Relaxed structures: Pd3Cd3Al2

In Pd3Cd3Al2, every Cd atom was replaced by Li or Mg. Each began in the structure of Pd3Cd3Al2, and the atoms and the lattice relaxed within its symmetry.

Pd3Mg3Al2 (Pmm2), held on the lattice of Pd3Cd3Al2, relaxed in PBE (VASP):
{"group": "Pmm2", "cell": {"a": 4.433, "b": 5.926, "c": 5.258}, "sites": [["Al", "1a", 0, 0, 0.3343], ["Al", "1d", 0.5, 0.5, 0.6804], ["Mg", "1b", 0, 0.5, 0.3277], ["Mg", "2g", 0, 0.238, 0.8406], ["Pd", "1c", 0.5, 0, 0.6453], ["Pd", "2h", 0.5, 0.2469, 0.1656]]}
